Relaxed structures from a DFT study of Ge on Zn's site in ZnO (P63mc)

They can include metastable forms, forms that only their symmetry keeps from distorting, and reference structures, such as a clean host or a free molecule. Many lattices were held, and may come from another functional.

A supercell with the defect (1 Ge, 36 O and 35 Zn atoms, charge +2), relaxed in r2SCAN:
72
Lattice="9.7223 0 0 4.8612 8.4198 0 0 0 10.4402" pbc="T T T"
Zn 3.301 1.907 0.015
Zn 6.429 1.908 0.015
Ge 9.726 1.873 0.007
Zn 8.049 4.712 0.015
Zn 11.404 4.712 0.015
Zn 6.485 7.42 0.015
Zn 12.968 7.419 0.015
Zn 9.726 7.487 0.02
O 9.719 1.868 1.808
O 3.231 1.871 1.969
O 6.484 1.871 1.968
O 4.858 4.675 1.964
O 8.1 4.668 1.969
O 11.338 4.668 1.969
O 6.474 7.485 1.969
O 9.719 7.482 1.986
O 12.965 7.485 1.969
Zn 1.675 0.897 2.64
Zn 4.857 0.931 2.624
Zn 8.037 0.897 2.64
Zn 3.247 3.745 2.626
Zn 6.467 3.745 2.626
Zn 9.718 3.805 2.641
Zn 4.857 6.534 2.626
Zn 8.1 6.546 2.624
Zn 11.337 6.545 2.624
O 1.614 0.943 4.586
O 4.864 0.943 4.593
O 8.114 0.943 4.585
O 3.239 3.742 4.594
O 6.488 3.742 4.594
O 9.725 3.733 4.586
O 8.101 6.548 4.593
O 11.349 6.548 4.593
O 4.864 6.556 4.594
Zn 3.25 1.878 5.222
Zn 6.48 1.878 5.222
Zn 9.726 1.873 5.225
Zn 4.865 4.68 5.21
Zn 8.1 4.683 5.222
Zn 11.352 4.683 5.223
Zn 6.485 7.48 5.222
Zn 9.726 7.487 5.209
Zn 12.967 7.48 5.222
O 3.232 1.866 7.217
O 6.485 1.866 7.217
O 9.72 1.869 7.225
O 4.859 4.676 7.191
O 8.106 4.673 7.217
O 11.334 4.673 7.218
O 6.48 7.49 7.217
O 9.72 7.483 7.19
O 12.96 7.49 7.217
Zn 1.623 0.93 7.761
Zn 4.858 0.923 7.805
Zn 8.092 0.93 7.761
Zn 3.247 3.745 7.806
Zn 6.469 3.745 7.806
Zn 9.719 3.747 7.761
Zn 4.858 6.536 7.806
Zn 8.108 6.552 7.805
Zn 11.33 6.552 7.805
O 4.864 0.93 9.8
O 3.237 3.74 9.795
O 6.492 3.74 9.795
O 4.865 6.558 9.794
O 8.112 6.554 9.8
O 11.339 6.554 9.8
O 1.479 1.02 9.869
O 8.248 1.02 9.869
O 9.725 3.577 9.869
Zn 4.865 4.68 10.429

A supercell with the defect (1 Ge, 96 O and 95 Zn atoms, charge +2), relaxed in r2SCAN:
192
Lattice="12.9631 0 0 6.4815 11.2264 0 0 0 15.6603" pbc="T T T"
Zn 3.307 1.908 0.019
Zn 9.657 1.909 0.018
Ge 12.963 1.871 0.003
Zn 11.279 4.717 0.018
Zn 14.649 4.717 0.019
Zn 12.964 7.498 0.004
Zn 8.104 10.216 0.017
Zn 17.824 10.215 0.017
Zn 11.354 10.285 0.003
Zn 14.574 10.285 0.003
O 12.962 1.87 1.804
O 3.229 1.874 1.971
O 6.48 1.87 1.962
O 9.731 1.874 1.971
O 4.857 4.675 1.964
O 8.104 4.675 1.964
O 11.343 4.667 1.971
O 14.581 4.666 1.971
O 6.481 7.487 1.964
O 9.721 7.483 1.961
O 12.962 7.479 1.977
O 16.203 7.483 1.961
O 8.093 10.296 1.971
O 11.338 10.292 1.976
O 14.586 10.292 1.976
O 17.831 10.296 1.97
Zn 1.678 0.899 2.644
Zn 4.872 0.933 2.618
Zn 8.088 0.932 2.618
Zn 11.28 0.899 2.644
Zn 3.254 3.75 2.632
Zn 6.48 3.743 2.606
Zn 9.706 3.75 2.632
Zn 12.961 3.809 2.644
Zn 4.861 6.547 2.606
Zn 8.099 6.547 2.606
Zn 11.337 6.56 2.618
Zn 14.587 6.559 2.618
Zn 6.48 9.336 2.632
Zn 9.729 9.344 2.618
Zn 16.195 9.343 2.618
Zn 12.962 9.354 2.615
O 1.606 0.945 4.581
O 4.855 0.939 4.587
O 8.11 0.939 4.587
O 11.359 0.945 4.581
O 3.237 3.74 4.594
O 6.482 3.742 4.581
O 9.728 3.74 4.594
O 12.964 3.725 4.581
O 4.861 6.55 4.58
O 8.103 6.55 4.581
O 11.344 6.542 4.587
O 14.583 6.542 4.587
O 6.482 9.362 4.594
O 9.717 9.36 4.587
O 12.964 9.356 4.588
O 16.211 9.36 4.587
Zn 3.243 1.873 5.239
Zn 6.483 1.873 5.222
Zn 9.722 1.873 5.239
Zn 4.866 4.68 5.222
Zn 8.1 4.681 5.222
Zn 11.342 4.679 5.239
Zn 14.586 4.679 5.239
Zn 6.482 7.481 5.222
Zn 9.722 7.484 5.222
Zn 12.964 7.485 5.223
Zn 16.206 7.484 5.222
Zn 8.102 10.29 5.239
Zn 11.344 10.291 5.223
Zn 14.584 10.291 5.223
Zn 17.826 10.29 5.239
Zn 12.964 1.872 5.269
O 3.234 1.869 7.211
O 6.481 1.869 7.198
O 9.728 1.869 7.211
O 12.963 1.871 7.234
O 4.858 4.676 7.199
O 8.104 4.676 7.199
O 11.347 4.673 7.211
O 14.579 4.673 7.211
O 6.481 7.487 7.199
O 9.723 7.485 7.198
O 12.962 7.481 7.2
O 16.202 7.485 7.198
O 8.1 10.297 7.211
O 11.34 10.292 7.199
O 14.586 10.292 7.199
O 17.826 10.296 7.211
Zn 4.863 0.934 7.829
Zn 8.099 0.934 7.829
Zn 3.242 3.743 7.836
Zn 6.481 3.742 7.823
Zn 9.72 3.743 7.836
Zn 4.86 6.548 7.823
Zn 8.101 6.548 7.823
Zn 11.341 6.551 7.829
Zn 14.583 6.551 7.829
Zn 6.481 9.352 7.836
Zn 9.723 9.354 7.829
Zn 12.963 9.355 7.82
Zn 16.202 9.354 7.829
Zn 1.625 0.932 7.856
Zn 11.337 0.932 7.856
Zn 12.963 3.747 7.856
O 1.623 0.935 9.845
O 4.861 0.937 9.814
O 8.104 0.937 9.814
O 11.342 0.935 9.845
O 3.24 3.742 9.823
O 6.483 3.741 9.805
O 9.725 3.742 9.823
O 12.964 3.744 9.845
O 4.861 6.55 9.805
O 8.104 6.55 9.805
O 11.343 6.548 9.814
O 14.585 6.548 9.814
O 6.482 9.357 9.823
O 9.722 9.356 9.815
O 12.964 9.356 9.802
O 16.206 9.356 9.814
Zn 3.254 1.874 10.438
Zn 6.483 1.874 10.427
Zn 9.712 1.875 10.438
Zn 12.964 1.871 10.43
Zn 4.868 4.682 10.423
Zn 8.097 4.682 10.424
Zn 11.335 4.687 10.438
Zn 14.593 4.687 10.438
Zn 6.483 7.477 10.424
Zn 9.722 7.484 10.428
Zn 12.964 7.49 10.424
Zn 16.207 7.484 10.427
Zn 8.106 10.28 10.438
Zn 11.348 10.289 10.424
Zn 14.581 10.289 10.424
Zn 17.822 10.28 10.438
O 3.238 1.869 12.445
O 6.481 1.872 12.416
O 9.724 1.869 12.445
O 4.864 4.679 12.411
O 8.099 4.679 12.411
O 11.344 4.676 12.446
O 14.58 4.676 12.445
O 6.481 7.48 12.411
O 9.721 7.483 12.417
O 12.963 7.486 12.412
O 16.204 7.483 12.416
O 8.101 10.293 12.446
O 11.344 10.29 12.412
O 14.582 10.29 12.411
O 17.824 10.293 12.446
O 12.963 1.87 12.457
Zn 1.63 0.929 12.973
Zn 4.874 0.926 13.029
Zn 8.089 0.926 13.028
Zn 11.332 0.929 12.973
Zn 6.481 3.743 13.031
Zn 3.257 3.751 13.029
Zn 9.705 3.751 13.029
Zn 12.962 3.753 12.973
Zn 4.862 6.547 13.031
Zn 8.101 6.547 13.031
Zn 11.344 6.563 13.028
Zn 14.581 6.563 13.029
Zn 6.481 9.335 13.029
Zn 9.736 9.349 13.028
Zn 16.189 9.348 13.028
Zn 12.963 9.355 13.031
O 4.844 0.928 15.02
O 8.12 0.928 15.019
O 3.235 3.739 15.019
O 6.482 3.734 15.017
O 9.729 3.739 15.019
O 11.358 6.538 15.02
O 14.568 6.537 15.02
O 4.854 6.553 15.017
O 8.11 6.553 15.017
O 6.482 9.363 15.019
O 9.72 9.374 15.019
O 12.964 9.356 15.018
O 16.207 9.374 15.019
O 1.476 1.019 15.09
O 11.487 1.019 15.09
O 12.963 3.575 15.09
Zn 6.482 1.865 15.645
Zn 4.877 4.687 15.648
Zn 8.087 4.687 15.648
Zn 6.482 7.467 15.647
Zn 9.728 7.487 15.645
Zn 16.199 7.487 15.645

A supercell with the defect (1 Ge, 36 O and 35 Zn atoms, charge +2), relaxed in HSE06 with r2SCAN's correction to the forces for the k-mesh:
72
Lattice="9.7644 0 0 4.8822 8.4562 0 0 0 10.4873" pbc="T T T"
Zn 3.311 1.917 0.016
Zn 6.457 1.918 0.017
Ge 9.767 1.88 0.008
Zn 8.079 4.728 0.016
Zn 11.452 4.727 0.015
Zn 6.507 7.451 0.017
Zn 9.767 7.518 0.018
Zn 13.026 7.451 0.017
O 9.762 1.877 1.803
O 3.248 1.88 1.978
O 6.513 1.88 1.978
O 4.88 4.696 1.974
O 8.136 4.691 1.978
O 11.389 4.691 1.978
O 6.503 7.519 1.978
O 9.763 7.515 1.995
O 13.022 7.518 1.979
Zn 1.688 0.902 2.647
Zn 4.88 0.934 2.636
Zn 8.073 0.902 2.647
Zn 3.263 3.762 2.638
Zn 6.497 3.763 2.639
Zn 9.762 3.829 2.647
Zn 4.88 6.563 2.639
Zn 8.138 6.577 2.636
Zn 11.386 6.577 2.636
O 1.621 0.946 4.602
O 4.884 0.945 4.615
O 8.148 0.946 4.603
O 9.767 3.75 4.602
O 3.253 3.758 4.616
O 6.515 3.758 4.617
O 4.884 6.583 4.617
O 8.136 6.577 4.615
O 11.397 6.576 4.615
Zn 3.264 1.885 5.245
Zn 6.506 1.886 5.244
Zn 9.768 1.881 5.238
Zn 4.885 4.7 5.236
Zn 8.134 4.703 5.244
Zn 11.401 4.703 5.245
Zn 6.512 7.511 5.245
Zn 9.767 7.519 5.236
Zn 13.023 7.511 5.245
O 9.762 1.877 7.248
O 4.88 4.696 7.228
O 9.763 7.515 7.229
O 3.245 1.873 7.251
O 6.514 1.873 7.25
O 8.143 4.693 7.25
O 11.382 4.692 7.251
O 6.509 7.524 7.251
O 13.016 7.524 7.25
Zn 1.627 0.936 7.789
Zn 4.879 0.928 7.842
Zn 8.13 0.935 7.788
Zn 3.26 3.761 7.842
Zn 6.499 3.761 7.841
Zn 9.761 3.759 7.789
Zn 4.879 6.566 7.842
Zn 8.143 6.58 7.843
Zn 11.381 6.579 7.842
O 3.25 3.755 9.841
O 6.517 3.756 9.841
O 4.884 6.585 9.841
O 4.884 0.937 9.85
O 1.473 1.03 9.918
O 8.295 1.03 9.918
O 9.766 3.579 9.918
O 8.142 6.58 9.85
O 11.39 6.58 9.85
Zn 4.884 4.699 10.478

A supercell with the defect (1 Ge, 36 O and 35 Zn atoms, charge +2), relaxed in PBEsol with r2SCAN's correction to the forces for the k-mesh:
72
Lattice="9.708 0 0 4.854 8.4074 0 0 0 10.449" pbc="T T T"
Zn 3.295 1.904 0.017
Zn 6.419 1.906 0.017
Ge 9.712 1.871 0.007
Zn 8.036 4.706 0.017
Zn 11.387 4.705 0.017
Zn 6.475 7.409 0.017
Zn 12.95 7.408 0.017
Zn 9.713 7.476 0.022
O 9.705 1.866 1.823
O 3.228 1.869 1.97
O 6.475 1.869 1.97
O 4.851 4.668 1.964
O 8.087 4.663 1.97
O 11.322 4.662 1.97
O 6.464 7.474 1.97
O 9.706 7.471 1.986
O 12.947 7.475 1.97
Zn 1.673 0.897 2.645
Zn 4.851 0.929 2.627
Zn 8.028 0.897 2.646
Zn 3.242 3.739 2.629
Zn 6.458 3.74 2.63
Zn 9.704 3.802 2.645
Zn 4.851 6.524 2.63
Zn 8.089 6.537 2.627
Zn 11.321 6.537 2.627
O 1.612 0.942 4.59
O 4.857 0.941 4.596
O 8.102 0.942 4.59
O 3.235 3.737 4.597
O 6.479 3.737 4.597
O 9.711 3.729 4.59
O 4.857 6.546 4.597
O 8.09 6.54 4.596
O 11.333 6.539 4.596
Zn 3.246 1.875 5.228
Zn 6.47 1.876 5.228
Zn 9.712 1.871 5.232
Zn 4.858 4.674 5.215
Zn 8.088 4.677 5.228
Zn 11.336 4.677 5.228
Zn 6.476 7.469 5.228
Zn 9.712 7.477 5.215
Zn 12.949 7.469 5.228
O 3.228 1.862 7.22
O 6.473 1.862 7.22
O 9.704 1.865 7.231
O 4.85 4.668 7.195
O 8.092 4.666 7.22
O 11.317 4.665 7.22
O 6.469 7.476 7.22
O 9.705 7.471 7.195
O 12.94 7.476 7.22
Zn 1.621 0.926 7.768
Zn 4.85 0.921 7.814
Zn 8.078 0.926 7.768
Zn 3.241 3.738 7.815
Zn 6.459 3.738 7.814
Zn 9.703 3.741 7.768
Zn 4.85 6.525 7.814
Zn 8.095 6.541 7.814
Zn 11.313 6.54 7.814
O 4.857 0.929 9.807
O 3.232 3.734 9.8
O 6.481 3.736 9.8
O 4.858 6.548 9.8
O 8.1 6.545 9.806
O 11.323 6.545 9.807
O 1.491 1.01 9.869
O 8.222 1.01 9.87
O 9.71 3.589 9.87
Zn 4.857 4.673 10.441
